Relaxed structures: MgCd3Se3Te

Biaxial strain was applied to MgCd3Se3Te in the (001) plane. Positive strain is tensile. Indices refer to the conventional cell of the ordered crystal (Pmm2). The atoms and the rest of the lattice relaxed, so that the only stress is the imposed one.

MgCd3Se3Te (Pmm2), relaxed in SOGGA (VASP):
{"group": "Pmm2", "cell": {"a": 4.0, "b": 5.671, "c": 8.059}, "sites": [["Cd", "1a", 0, 0, 0.4975], ["Cd", "1a", 0, 0, 0.9969], ["Cd", "1d", 0.5, 0.5, 0.2363], ["Mg", "1d", 0.5, 0.5, 0.7723], ["Se", "1b", 0, 0.5, 0.9952], ["Se", "1c", 0.5, 0, 0.2427], ["Se", "1c", 0.5, 0, 0.754], ["Te", "1b", 0, 0.5, 0.5051]]}

MgCd3Se3Te (Pmm2), -1% biaxial strain in the (001) plane, relaxed in r2SCAN (VASP):
{"group": "Pmm2", "cell": {"a": 4.021, "b": 5.693, "c": 8.224}, "sites": [["Cd", "1a", 0, 0, 0.4986], ["Cd", "1a", 0, 0, 0.9967], ["Cd", "1d", 0.5, 0.5, 0.2365], ["Mg", "1d", 0.5, 0.5, 0.7719], ["Se", "1b", 0, 0.5, 0.992], ["Se", "1c", 0.5, 0, 0.2422], ["Se", "1c", 0.5, 0, 0.7554], ["Te", "1b", 0, 0.5, 0.5067]]}

MgCd3Se3Te (Pmm2), -1% biaxial strain in the (001) plane, relaxed in PBEsol (VASP):
{"group": "Pmm2", "cell": {"a": 3.979, "b": 5.64, "c": 8.17}, "sites": [["Cd", "1a", 0, 0, 0.4963], ["Cd", "1a", 0, 0, 0.9959], ["Cd", "1d", 0.5, 0.5, 0.2369], ["Mg", "1d", 0.5, 0.5, 0.7736], ["Se", "1b", 0, 0.5, 0.9952], ["Se", "1c", 0.5, 0, 0.2419], ["Se", "1c", 0.5, 0, 0.7538], ["Te", "1b", 0, 0.5, 0.5065]]}

MgCd3Se3Te (Pmm2), -1% biaxial strain in the (001) plane, relaxed in SOGGA (VASP):
{"group": "Pmm2", "cell": {"a": 3.96, "b": 5.615, "c": 8.133}, "sites": [["Cd", "1a", 0, 0, 0.4959], ["Cd", "1a", 0, 0, 0.9958], ["Cd", "1d", 0.5, 0.5, 0.237], ["Mg", "1d", 0.5, 0.5, 0.7734], ["Se", "1b", 0, 0.5, 0.9959], ["Se", "1c", 0.5, 0, 0.242], ["Se", "1c", 0.5, 0, 0.7535], ["Te", "1b", 0, 0.5, 0.5065]]}

MgCd3Se3Te (Pmm2), -0.5% biaxial strain in the (001) plane, relaxed in r2SCAN (VASP):
{"group": "Pmm2", "cell": {"a": 4.041, "b": 5.722, "c": 8.189}, "sites": [["Cd", "1a", 0, 0, 0.4988], ["Cd", "1a", 0, 0, 0.9969], ["Cd", "1d", 0.5, 0.5, 0.2365], ["Mg", "1d", 0.5, 0.5, 0.7718], ["Se", "1b", 0, 0.5, 0.992], ["Se", "1c", 0.5, 0, 0.2423], ["Se", "1c", 0.5, 0, 0.7553], ["Te", "1b", 0, 0.5, 0.5063]]}

MgCd3Se3Te (Pmm2), -0.5% biaxial strain in the (001) plane, relaxed in PBEsol (VASP):
{"group": "Pmm2", "cell": {"a": 3.999, "b": 5.668, "c": 8.134}, "sites": [["Cd", "1a", 0, 0, 0.4969], ["Cd", "1a", 0, 0, 0.9963], ["Cd", "1d", 0.5, 0.5, 0.2367], ["Mg", "1d", 0.5, 0.5, 0.7731], ["Se", "1b", 0, 0.5, 0.9949], ["Se", "1c", 0.5, 0, 0.2422], ["Se", "1c", 0.5, 0, 0.754], ["Te", "1b", 0, 0.5, 0.5058]]}

MgCd3Se3Te (Pmm2), -0.5% biaxial strain in the (001) plane, relaxed in SOGGA (VASP):
{"group": "Pmm2", "cell": {"a": 3.98, "b": 5.643, "c": 8.096}, "sites": [["Cd", "1a", 0, 0, 0.4968], ["Cd", "1a", 0, 0, 0.9964], ["Cd", "1d", 0.5, 0.5, 0.2366], ["Mg", "1d", 0.5, 0.5, 0.7728], ["Se", "1b", 0, 0.5, 0.9955], ["Se", "1c", 0.5, 0, 0.2424], ["Se", "1c", 0.5, 0, 0.7538], ["Te", "1b", 0, 0.5, 0.5057]]}

MgCd3Se3Te (Pmm2), +0.5% biaxial strain in the (001) plane, relaxed in r2SCAN (VASP):
{"group": "Pmm2", "cell": {"a": 4.082, "b": 5.779, "c": 8.125}, "sites": [["Cd", "1a", 0, 0, 0.4992], ["Cd", "1a", 0, 0, 0.9973], ["Cd", "1d", 0.5, 0.5, 0.2365], ["Mg", "1d", 0.5, 0.5, 0.7716], ["Se", "1b", 0, 0.5, 0.9919], ["Se", "1c", 0.5, 0, 0.2425], ["Se", "1c", 0.5, 0, 0.7553], ["Te", "1b", 0, 0.5, 0.5057]]}

MgCd3Se3Te (Pmm2), +0.5% biaxial strain in the (001) plane, relaxed in PBEsol (VASP):
{"group": "Pmm2", "cell": {"a": 4.039, "b": 5.725, "c": 8.063}, "sites": [["Cd", "1a", 0, 0, 0.4979], ["Cd", "1a", 0, 0, 0.9971], ["Cd", "1d", 0.5, 0.5, 0.2364], ["Mg", "1d", 0.5, 0.5, 0.7723], ["Se", "1b", 0, 0.5, 0.9944], ["Se", "1c", 0.5, 0, 0.2426], ["Se", "1c", 0.5, 0, 0.7544], ["Te", "1b", 0, 0.5, 0.5048]]}

MgCd3Se3Te (Pmm2), +0.5% biaxial strain in the (001) plane, relaxed in SOGGA (VASP):
{"group": "Pmm2", "cell": {"a": 4.02, "b": 5.7, "c": 8.025}, "sites": [["Cd", "1a", 0, 0, 0.4979], ["Cd", "1a", 0, 0, 0.9973], ["Cd", "1d", 0.5, 0.5, 0.2362], ["Mg", "1d", 0.5, 0.5, 0.772], ["Se", "1b", 0, 0.5, 0.995], ["Se", "1c", 0.5, 0, 0.2429], ["Se", "1c", 0.5, 0, 0.7542], ["Te", "1b", 0, 0.5, 0.5047]]}

MgCd3Se3Te (Pmm2), +1% biaxial strain in the (001) plane, relaxed in r2SCAN (VASP):
{"group": "Pmm2", "cell": {"a": 4.102, "b": 5.808, "c": 8.095}, "sites": [["Cd", "1a", 0, 0, 0.4993], ["Cd", "1a", 0, 0, 0.9974], ["Cd", "1d", 0.5, 0.5, 0.2366], ["Mg", "1d", 0.5, 0.5, 0.7715], ["Se", "1b", 0, 0.5, 0.9919], ["Se", "1c", 0.5, 0, 0.2426], ["Se", "1c", 0.5, 0, 0.7553], ["Te", "1b", 0, 0.5, 0.5055]]}

MgCd3Se3Te (Pmm2), +1% biaxial strain in the (001) plane, relaxed in PBEsol (VASP):
{"group": "Pmm2", "cell": {"a": 4.059, "b": 5.754, "c": 8.03}, "sites": [["Cd", "1a", 0, 0, 0.4983], ["Cd", "1a", 0, 0, 0.9974], ["Cd", "1d", 0.5, 0.5, 0.2363], ["Mg", "1d", 0.5, 0.5, 0.7721], ["Se", "1b", 0, 0.5, 0.9943], ["Se", "1c", 0.5, 0, 0.2428], ["Se", "1c", 0.5, 0, 0.7544], ["Te", "1b", 0, 0.5, 0.5045]]}

MgCd3Se3Te (Pmm2), +1% biaxial strain in the (001) plane, relaxed in SOGGA (VASP):
{"group": "Pmm2", "cell": {"a": 4.04, "b": 5.728, "c": 7.991}, "sites": [["Cd", "1a", 0, 0, 0.4982], ["Cd", "1a", 0, 0, 0.9975], ["Cd", "1d", 0.5, 0.5, 0.2361], ["Mg", "1d", 0.5, 0.5, 0.7717], ["Se", "1b", 0, 0.5, 0.9948], ["Se", "1c", 0.5, 0, 0.243], ["Se", "1c", 0.5, 0, 0.7542], ["Te", "1b", 0, 0.5, 0.5043]]}

MgCd3Se3Te (Pmm2), +1% biaxial strain in the (001) plane, other dimensions held, relaxed in r2SCAN (VASP):
{"group": "Pmm2", "cell": {"a": 4.102, "b": 5.808, "c": 8.157}, "sites": [["Cd", "1a", 0, 0, 0.4992], ["Cd", "1a", 0, 0, 0.9973], ["Cd", "1d", 0.5, 0.5, 0.2366], ["Mg", "1d", 0.5, 0.5, 0.7718], ["Se", "1b", 0, 0.5, 0.9919], ["Se", "1c", 0.5, 0, 0.2423], ["Se", "1c", 0.5, 0, 0.7555], ["Te", "1b", 0, 0.5, 0.5054]]}

MgCd3Se3Te (Pmm2), +1% biaxial strain in the (001) plane, other dimensions held, relaxed in PBEsol (VASP):
{"group": "Pmm2", "cell": {"a": 4.059, "b": 5.754, "c": 8.098}, "sites": [["Cd", "1a", 0, 0, 0.4979], ["Cd", "1a", 0, 0, 0.9971], ["Cd", "1d", 0.5, 0.5, 0.2364], ["Mg", "1d", 0.5, 0.5, 0.7726], ["Se", "1b", 0, 0.5, 0.9945], ["Se", "1c", 0.5, 0, 0.2424], ["Se", "1c", 0.5, 0, 0.7546], ["Te", "1b", 0, 0.5, 0.5045]]}

MgCd3Se3Te (Pmm2), +1% biaxial strain in the (001) plane, other dimensions held, relaxed in SOGGA (VASP):
{"group": "Pmm2", "cell": {"a": 4.04, "b": 5.728, "c": 8.06}, "sites": [["Cd", "1a", 0, 0, 0.498], ["Cd", "1a", 0, 0, 0.9973], ["Cd", "1d", 0.5, 0.5, 0.2361], ["Mg", "1d", 0.5, 0.5, 0.7722], ["Se", "1b", 0, 0.5, 0.9951], ["Se", "1c", 0.5, 0, 0.2427], ["Se", "1c", 0.5, 0, 0.7544], ["Te", "1b", 0, 0.5, 0.5042]]}
